Relaxed structures: SrTiO3

The amount of N in strained SrTiO3 was varied, by putting it in place of one O atom (site 2 of 2) in cells of 30, 20 and 10 atoms. In each cell the atoms and the lattice normal to the strained plane relaxed.

SrTiO3 (P4/mmm), under +1% of biaxial strain in the (001) plane, relaxed in PBEsol (Quantum ESPRESSO):
{"group": "P4/mmm", "cell": {"a": 3.935, "c": 3.868}, "sites": [["O", "1c", 0.5, 0.5, 0], ["O", "2e", 0, 0.5, 0.5], ["Sr", "1a", 0, 0, 0], ["Ti", "1d", 0.5, 0.5, 0.5]]}

N substituting for O (site 2 of 2) in SrTiO3 (P4/mmm), under +1% of biaxial strain in the (001) plane, 5.56% N, spin-polarized, relaxed in PBEsol (Quantum ESPRESSO):
{"group": "C2/m", "cell": {"a": 11.08, "b": 7.87, "c": 8.713, "beta": 107.9}, "sites": [["N", "2b", 0, 0.5, 0], ["O", "2a", 0, 0, 0], ["O", "4f", 0.25, 0.25, 0.5], ["O", "4i", 0.0853, 0, 0.3321], ["O", "4i", 0.0861, 0.5, 0.322], ["O", "4i", 0.1606, 0.5, 0.6552], ["O", "4i", 0.1643, 0, 0.6644], ["O", "4i", 0.2481, 0.5, 0.9987], ["O", "8j", 0.0866, 0.2475, 0.8285], ["Sr", "4h", 0, 0.2496, 0.5], ["Sr", "8j", 0.1676, 0.2475, 0.1672], ["Ti", "4i", 0.083, 0.5, 0.8331], ["Ti", "4i", 0.0832, 0, 0.8312], ["Ti", "4i", 0.2489, 0, 0.4996]]}

N substituting for O (site 2 of 2) in SrTiO3 (P4/mmm), under +1% of biaxial strain in the (001) plane, 8.33% N, spin-polarized, relaxed in PBEsol (Quantum ESPRESSO):
{"group": "I4/mmm", "cell": {"a": 7.87, "c": 7.801}, "sites": [["N", "2b", 0, 0, 0.5], ["O", "2a", 0, 0, 0], ["O", "4c", 0, 0.5, 0], ["O", "16n", 0, 0.2511, 0.2492], ["Sr", "8h", 0.2481, 0.2481, 0], ["Ti", "4d", 0, 0.5, 0.25], ["Ti", "4e", 0, 0, 0.2508]]}

N substituting for O (site 2 of 2) in SrTiO3 (P4/mmm), under +1% of biaxial strain in the (001) plane, 16.7% N, spin-polarized, relaxed in PBEsol (Quantum ESPRESSO):
{"group": "I4/mmm", "cell": {"a": 5.565, "c": 7.86}, "sites": [["N", "2a", 0, 0, 0], ["O", "2b", 0, 0, 0.5], ["O", "8f", 0.25, 0.25, 0.25], ["Sr", "4c", 0, 0.5, 0], ["Ti", "4e", 0, 0, 0.2513]]}
